Relaxed structures: SrEuAu4Sn4

In SrEuAu4Sn4, every Au atom was replaced by Cu, Pd, Ag or Hg. Each began in the structure of SrEuAu4Sn4, and the atoms and the lattice relaxed within its symmetry.

SrEuAu4Sn4 (P4mm), spin-polarized, relaxed in r2SCAN (VASP):
{"group": "P4mm", "cell": {"a": 4.663, "c": 11.43}, "sites": [["Au", "1a", 0, 0, 0.362], ["Au", "1b", 0.5, 0.5, 0.6377], ["Au", "2c", 0, 0.5, 0.002], ["Eu", "1b", 0.5, 0.5, 0.236], ["Sn", "1a", 0, 0, 0.1305], ["Sn", "1b", 0.5, 0.5, 0.8719], ["Sn", "2c", 0, 0.5, 0.4984], ["Sr", "1a", 0, 0, 0.7612]]}

SrEuPd4Sn4 (P4mm), spin-polarized, unstable to distortion according to a learned potential, relaxed in r2SCAN (VASP):
{"group": "P4mm", "cell": {"a": 4.641, "c": 10.689}, "sites": [["Eu", "1b", 0.5, 0.5, 0.2461], ["Pd", "1a", 0, 0, 0.3684], ["Pd", "1b", 0.5, 0.5, 0.6291], ["Pd", "2c", 0, 0.5, 0.0023], ["Sn", "1a", 0, 0, 0.124], ["Sn", "1b", 0.5, 0.5, 0.8786], ["Sn", "2c", 0, 0.5, 0.4975], ["Sr", "1a", 0, 0, 0.7543]]}

SrEuAg4Sn4 (P4mm), spin-polarized, relaxed in r2SCAN (VASP):
{"group": "P4mm", "cell": {"a": 4.598, "c": 11.873}, "sites": [["Ag", "1a", 0, 0, 0.3584], ["Ag", "1b", 0.5, 0.5, 0.6411], ["Ag", "2c", 0, 0.5, 0.0018], ["Eu", "1b", 0.5, 0.5, 0.24], ["Sn", "1a", 0, 0, 0.1336], ["Sn", "1b", 0.5, 0.5, 0.8694], ["Sn", "2c", 0, 0.5, 0.498], ["Sr", "1a", 0, 0, 0.758]]}

SrEuHg4Sn4 (P4mm), spin-polarized, unstable to distortion according to a learned potential, relaxed in PBEsol (VASP):
{"group": "P4mm", "cell": {"a": 4.792, "c": 12.002}, "sites": [["Eu", "1b", 0.5, 0.5, 0.2301], ["Hg", "1a", 0, 0, 0.3606], ["Hg", "1b", 0.5, 0.5, 0.6411], ["Hg", "2c", 0, 0.5, 0.0019], ["Sn", "1a", 0, 0, 0.1358], ["Sn", "1b", 0.5, 0.5, 0.8687], ["Sn", "2c", 0, 0.5, 0.4992], ["Sr", "1a", 0, 0, 0.7617]]}

SrEuHg4Sn4 (P4mm), spin-polarized, unstable to distortion according to a learned potential, relaxed in r2SCAN (VASP):
{"group": "P4mm", "cell": {"a": 4.851, "c": 12.069}, "sites": [["Eu", "1b", 0.5, 0.5, 0.234], ["Hg", "1a", 0, 0, 0.3606], ["Hg", "1b", 0.5, 0.5, 0.6403], ["Hg", "2c", 0, 0.5, 0.0014], ["Sn", "1a", 0, 0, 0.1351], ["Sn", "1b", 0.5, 0.5, 0.8682], ["Sn", "2c", 0, 0.5, 0.4991], ["Sr", "1a", 0, 0, 0.7608]]}
